RbKCu6S4 (Cm)

RbKCu6S4 was derived from KCu3S2 (C2/m) by replacing 50% of the K by Rb in an ordered pattern.

Method
VASP relaxed the cell in PBEsol, with PBE PAW potentials (S, K_sv, Cu, Rb_sv), a 500 eV cutoff, Gaussian smearing of 0.02 eV. A copy was also relaxed with the machine-learned potential PET-MAD-S 1.6.

Computing times, on virtual CPUs of a shared server
Method | k-points | One run
PBEsol (VASP) | 6×6×3 | 3.8 min on 2 CPUs
PET-MAD-S 1.6 | n/a | under 1 s on 1 CPU
One run is the wall time to compute the 12-atom cell from scratch, at fixed geometry with those k-points, plus any analysis of its bands, orbitals and charges, which differs between methods.

The formation energy's elemental references include the S8 molecule.

Properties
Property | Method and value
Band gap (eV) | PBEsol gives 0.46
Formation energy (eV/atom) | PBEsol gives −0.500, PET-MAD-S 1.6 gives −0.599
Volume per atom (Å³) | PBEsol gives 17.61, PET-MAD-S 1.6 gives 18.25
Bulk modulus (GPa) | PET-MAD-S 1.6 gives 47
Harmonic-mean electron mass (m_e) | PBEsol gives 0.223

In PBEsol the gap is nearly direct; the valence edge is mainly Cu d and S p. SCAN in the program VASP has no result, as its relaxation didn't settle in 14 steps.

Stability
At 0 K, PET-MAD-S 1.6 finds no imaginary vibration in a supercell of 24 atoms.

Structure
The crystal is monoclinic (Cm). Its primitive cell in extended XYZ format, in Å:
12
Lattice="0 -3.8362 0 -7.1993 -1.9181 -0.0242 3.1839 0 -7.6405" pbc="T T T"
S -4.461 -3.836 -5.835
S -0.587 -3.836 -5.197
S -3.426 -1.918 -2.446
S 0.418 -1.918 -1.835
Rb -2.171 -1.918 -7.317
K -1.779 -3.836 -0.375
Cu -2.662 -3.836 -4.402
Cu -4.442 -1.918 -4.54
Cu -1.372 -1.918 -3.273
Cu -4.726 -3.836 -2.803
Cu 0.703 -1.918 -4.853
Cu 0.414 -3.836 -3.112